Relaxed structures: Co3AuSn2

Films of Co3AuSn2 with (10-10) faces were cut to different thicknesses. Each has the bulk's composition, and bare surfaces. Indices refer to the conventional cell of the ordered crystal (P-3m1). The in-plane lattice was held at the bulk's, and all atoms relaxed.

Co3AuSn2 (P-3m1), spin-polarized, relaxed in PBEsol:
{"group": "P-3m1", "cell": {"a": 4.306, "c": 5.344}, "sites": [["Au", "1b", 0, 0, 0.5], ["Co", "1a", 0, 0, 0], ["Co", "2d", "1/3", "2/3", 0.705], ["Sn", "2d", "1/3", "2/3", 0.196]]}

The (10-10) surface of Co3AuSn2 (P-3m1), 3.7 Å film, spin-polarized, relaxed in r2SCAN:
6
Lattice="4.3502 0 0 0 5.4018 0 0 0 15.4856" pbc="T T F"
Sn 0 1.767 6.09
Co 0 4.49 6.98
Co 2.175 0 7.743
Au 2.175 2.701 7.743
Co 0 0.912 8.505
Sn 0 3.635 9.395

The (10-10) surface of Co3AuSn2 (P-3m1), 3.7 Å film, spin-polarized, relaxed in PBEsol:
6
Lattice="4.3058 0 0 0 5.3443 0 0 0 15.4856" pbc="T T F"
Sn 0 1.701 6.126
Co 0 4.459 6.988
Co 2.153 0 7.743
Au 2.153 2.672 7.743
Co 0 0.886 8.498
Sn 0 3.643 9.36

The (10-10) surface of Co3AuSn2 (P-3m1), 7.5 Å film, spin-polarized, relaxed in r2SCAN:
12
Lattice="4.3502 0 0 0 5.4018 0 0 0 19.214" pbc="T T F"
Sn 0 2.136 5.719
Co 0 4.917 6.861
Au 2.175 3.366 7.1
Co 2.175 0.624 7.347
Co 0 1.385 8.201
Sn 0 3.984 9.288
Sn 2.175 1.417 9.926
Co 2.175 4.017 11.013
Co 0 4.778 11.867
Au 0 2.036 12.114
Co 2.175 0.485 12.353
Sn 2.175 3.266 13.495

The (10-10) surface of Co3AuSn2 (P-3m1), 7.5 Å film, spin-polarized, relaxed in PBEsol:
12
Lattice="4.3058 0 0 0 5.3443 0 0 0 19.214" pbc="T T F"
Sn 0 1.992 5.971
Co 0 4.82 6.942
Co 2.153 0.469 7.339
Au 2.153 3.207 7.418
Co 0 1.347 8.43
Sn 0 4.038 9.349
Sn 2.153 1.307 9.865
Co 2.153 3.997 10.784
Au 0 2.137 11.796
Co 0 4.875 11.875
Co 2.153 0.525 12.272
Sn 2.153 3.352 13.243

The (10-10) surface of Co3AuSn2 (P-3m1), 11.2 Å film, spin-polarized, relaxed in r2SCAN:
18
Lattice="4.3502 0 0 0 5.4018 0 0 0 22.9424" pbc="T T F"
Sn 0 0.899 6.294
Co 0 3.648 6.609
Au 2.175 2.402 7.437
Co 2.175 5.071 7.656
Co 0 1.725 8.918
Sn 0 4.41 9.036
Sn 2.175 1.016 10.177
Co 2.175 3.734 10.227
Co 0 0 11.471
Au 0 2.701 11.471
Co 2.175 1.668 12.716
Sn 2.175 4.386 12.766
Sn 0 0.992 13.907
Co 0 3.677 14.025
Co 2.175 0.331 15.286
Au 2.175 3 15.506
Co 0 1.754 16.333
Sn 0 4.503 16.648

The (10-10) surface of Co3AuSn2 (P-3m1), 11.2 Å film, spin-polarized, relaxed in PBEsol:
18
Lattice="4.3058 0 0 0 5.3443 0 0 0 22.9424" pbc="T T F"
Sn 0 0.97 6.417
Co 0 3.73 6.681
Au 2.153 2.536 7.534
Co 2.153 5.156 7.769
Co 0 1.611 8.973
Sn 0 4.287 9.059
Sn 2.153 1.011 10.167
Co 2.153 3.7 10.297
Co 0 0 11.471
Au 0 2.672 11.471
Co 2.153 1.644 12.645
Sn 2.153 4.333 12.776
Sn 0 1.057 13.883
Co 0 3.734 13.969
Co 2.153 0.188 15.173
Au 2.153 2.808 15.409
Co 0 1.615 16.262
Sn 0 4.374 16.525

The (10-10) surface of Co3AuSn2 (P-3m1), 14.9 Å film, spin-polarized, relaxed in r2SCAN:
24
Lattice="4.3502 0 0 0 5.4018 0 0 0 26.6708" pbc="T T F"
Sn 0 0.953 6.265
Co 0 3.706 6.575
Au 2.175 2.486 7.425
Co 2.175 5.154 7.68
Co 0 1.756 8.854
Sn 0 4.45 9.017
Sn 2.175 1.065 10.156
Co 2.175 3.779 10.184
Au 0 2.709 11.44
Co 0 0.031 11.491
Co 2.175 1.642 12.707
Sn 2.175 4.374 12.694
Sn 0 1.027 13.977
Co 0 3.76 13.963
Au 2.175 2.693 15.231
Co 2.175 5.37 15.18
Co 0 1.623 16.487
Sn 0 4.337 16.514
Sn 2.175 0.952 17.654
Co 2.175 3.646 17.817
Co 0 0.248 18.991
Au 0 2.915 19.246
Co 2.175 1.696 20.096
Sn 2.175 4.448 20.405

The (10-10) surface of Co3AuSn2 (P-3m1), 14.9 Å film, spin-polarized, relaxed in PBEsol:
24
Lattice="4.3058 0 0 0 5.3443 0 0 0 26.6708" pbc="T T F"
Sn 0 0.988 6.449
Co 0 3.749 6.701
Au 2.153 2.556 7.539
Co 2.153 5.172 7.778
Co 0 1.655 9.003
Sn 0 4.32 9.081
Sn 2.153 0.998 10.172
Co 2.153 3.654 10.233
Co 0 0.002 11.513
Au 0 2.659 11.522
Co 2.153 1.53 12.665
Sn 2.153 4.275 12.7
Sn 0 1.069 13.971
Co 0 3.814 14.006
Au 2.153 2.685 15.148
Co 2.153 5.342 15.158
Co 0 1.69 16.438
Sn 0 4.347 16.498
Sn 2.153 1.024 17.59
Co 2.153 3.689 17.668
Co 0 0.172 18.893
Au 0 2.788 19.132
Co 2.153 1.596 19.97
Sn 2.153 4.357 20.221
